Relaxed structures: Co4Pt5Ni

In Co4Pt5Ni, every Pt atom was replaced by Fe, Cu or Pd. Each began in the structure of Co4Pt5Ni, and the atoms and the lattice relaxed within its symmetry.

Co4Cu5Ni (P2/m), held on the lattice of Co4Pt5Ni, spin-polarized, relaxed in PBEsol (VASP):
{"group": "P2/m", "cell": {"a": 4.513, "b": 2.658, "c": 10.819, "beta": 96.19}, "sites": [["Co", "2m", 0.0749, 0, 0.2915], ["Co", "2m", 0.2766, 0, 0.8883], ["Cu", "1f", 0, 0.5, 0.5], ["Cu", "2n", 0.2174, 0.5, 0.0944], ["Cu", "2n", 0.4206, 0.5, 0.6961], ["Ni", "1g", 0.5, 0, 0.5]]}
